Orthorhombic In3GaS4 from first principles

In3GaS4 was built from In3GaTe4 (Cmmm; itself made from InTe by substitution) by replacing Te by S.

The geometry is from PBEsol (420 eV cutoff) under symmetry constraints. Values from the machine-learned potential PET-MAD-S 1.6 and r2SCAN follow a separate relaxation.

Computing times, on virtual CPUs of a shared Intel Xeon (Granite Rapids) server
Method | k-points | One run
PBEsol | 5×5×8 | 50 s on 1 CPU
r2SCAN | 5×5×8 | 32 s on 1 CPU
PET-MAD-S 1.6 | n/a | under 1 s on 1 CPU
One run is the wall time to compute the 8-atom cell from scratch, at fixed geometry with those k-points, plus any analysis of its bands, orbitals and charges, which differs between methods.

A machine-learned potential finds that this structure, once disturbed, distorts and gains at least 19 meV per atom. The density of states is a broadened average over interpolated bands, and can be 20% or more from the value at the Fermi level itself. PBEsol: This metal's phonons change too much with the k-mesh or smearing to give. The formation energy's elemental references include the S8 molecule.

data_In3GaS4
_symmetry_space_group_name_H-M 'Cmmm'
_symmetry_Int_Tables_number 65
_cell_length_a 7.84
_cell_length_b 11.081
_cell_length_c 3.884
_cell_angle_alpha 90
_cell_angle_beta 90
_cell_angle_gamma 90
loop_
_atom_site_label
_atom_site_fract_x
_atom_site_fract_y
_atom_site_fract_z
Ga1 0 0.5 0.5
In1 0.25 0.25 0
In2 0 0 0.5
S1 0.2395 0 0
S2 0 0.2453 0.5

Property | PBEsol | PET-MAD-S 1.6 | r2SCAN
Formation energy (eV/atom) | −0.459 | −0.560 | n/a
Volume per atom (Å³) | 21.09 | 21.89 | 21.89
Density of states at E_F (states/eV per atom) | 0.35 | n/a | 0.30

It has no band gap in PBEsol, and the states at the Fermi level are mainly In s and S p.

At 0 K, PBEsol finds a vibration that is very soft or unstable.